Relaxed structures: CaZnOS

Superlattices of CaZnOS and MgZnOS were built with (0001) interfaces. Each has n planes of Ca and then n of Mg, and n was varied. Each stands free: its atoms and lattice relaxed, so the two kinds of layer share one in-plane lattice. The two pure crystals are given unstrained, in the same structure.

CaZnOS (P63mc), relaxed in HSE06 (VASP):
{"group": "P6_3mc", "cell": {"a": 3.758, "c": 11.457}, "sites": [["Ca", "2b", "1/3", "2/3", 0.0021], ["O", "2a", 0, 0, 0.0641], ["S", "2b", "1/3", "2/3", 0.3134], ["Zn", "2a", 0, 0, 0.2308]]}

CaMgZn2O2S2 (P3m1), 1 + 1 superlattice, relaxed in PBEsol (GPAW):
{"group": "P3m1", "cell": {"a": 3.603, "c": 11.277}, "sites": [["Ca", "1c", "2/3", "1/3", 0.5], ["Mg", "1a", 0, 0, 0.998], ["O", "1b", "1/3", "2/3", 0.4311], ["O", "1b", "1/3", "2/3", 0.948], ["S", "1a", 0, 0, 0.6892], ["S", "1c", "2/3", "1/3", 0.172], ["Zn", "1b", "1/3", "2/3", 0.2625], ["Zn", "1b", "1/3", "2/3", 0.7784]]}

CaMgZn2O2S2 (P3m1), 1 + 1 superlattice, relaxed in r2SCAN (VASP):
{"group": "P3m1", "cell": {"a": 3.615, "c": 11.359}, "sites": [["Ca", "1c", "2/3", "1/3", 0.4997], ["Mg", "1a", 0, 0, 0.0016], ["O", "1b", "1/3", "2/3", 0.052], ["O", "1b", "1/3", "2/3", 0.5703], ["S", "1a", 0, 0, 0.3099], ["S", "1c", "2/3", "1/3", 0.8283], ["Zn", "1b", "1/3", "2/3", 0.2207], ["Zn", "1b", "1/3", "2/3", 0.7382]]}

CaMgZn2O2S2 (P3m1), 2 + 2 superlattice, relaxed in HSE06 (VASP):
{"group": "P3m1", "cell": {"a": 3.62, "c": 22.844}, "sites": [["Ca", "1a", 0, 0, 0.5042], ["Ca", "1c", "2/3", "1/3", 0.2455], ["Mg", "1a", 0, 0, 0.9949], ["Mg", "1c", "2/3", "1/3", 0.7536], ["O", "1b", "1/3", "2/3", 0.2106], ["O", "1b", "1/3", "2/3", 0.4692], ["O", "1b", "1/3", "2/3", 0.7283], ["O", "1b", "1/3", "2/3", 0.9697], ["S", "1a", 0, 0, 0.3405], ["S", "1a", 0, 0, 0.8399], ["S", "1c", "2/3", "1/3", 0.0813], ["S", "1c", "2/3", "1/3", 0.5992], ["Zn", "1b", "1/3", "2/3", 0.1269], ["Zn", "1b", "1/3", "2/3", 0.3854], ["Zn", "1b", "1/3", "2/3", 0.6442], ["Zn", "1b", "1/3", "2/3", 0.8856]]}

CaMgZn2O2S2 (P3m1), 2 + 2 superlattice, relaxed in PBEsol (GPAW):
{"group": "P3m1", "cell": {"a": 3.603, "c": 22.553}, "sites": [["Ca", "1b", "1/3", "2/3", 0.4961], ["Ca", "1c", "2/3", "1/3", 0.754], ["Mg", "1b", "1/3", "2/3", 0.005], ["Mg", "1c", "2/3", "1/3", 0.2471], ["O", "1a", 0, 0, 0.0299], ["O", "1a", 0, 0, 0.272], ["O", "1a", 0, 0, 0.5306], ["O", "1a", 0, 0, 0.7884], ["S", "1b", "1/3", "2/3", 0.1601], ["S", "1b", "1/3", "2/3", 0.6593], ["S", "1c", "2/3", "1/3", 0.4015], ["S", "1c", "2/3", "1/3", 0.9179], ["Zn", "1a", 0, 0, 0.1146], ["Zn", "1a", 0, 0, 0.3568], ["Zn", "1a", 0, 0, 0.6149], ["Zn", "1a", 0, 0, 0.8727]]}

CaMgZn2O2S2 (P3m1), 2 + 2 superlattice, relaxed in r2SCAN (VASP):
{"group": "P3m1", "cell": {"a": 3.615, "c": 22.708}, "sites": [["Ca", "1a", 0, 0, 0.4953], ["Ca", "1c", "2/3", "1/3", 0.7542], ["Mg", "1a", 0, 0, 0.0051], ["Mg", "1c", "2/3", "1/3", 0.2466], ["O", "1b", "1/3", "2/3", 0.0302], ["O", "1b", "1/3", "2/3", 0.2719], ["O", "1b", "1/3", "2/3", 0.5305], ["O", "1b", "1/3", "2/3", 0.7897], ["S", "1a", 0, 0, 0.1599], ["S", "1a", 0, 0, 0.6589], ["S", "1c", "2/3", "1/3", 0.4008], ["S", "1c", "2/3", "1/3", 0.9186], ["Zn", "1b", "1/3", "2/3", 0.1145], ["Zn", "1b", "1/3", "2/3", 0.3564], ["Zn", "1b", "1/3", "2/3", 0.6144], ["Zn", "1b", "1/3", "2/3", 0.8737]]}
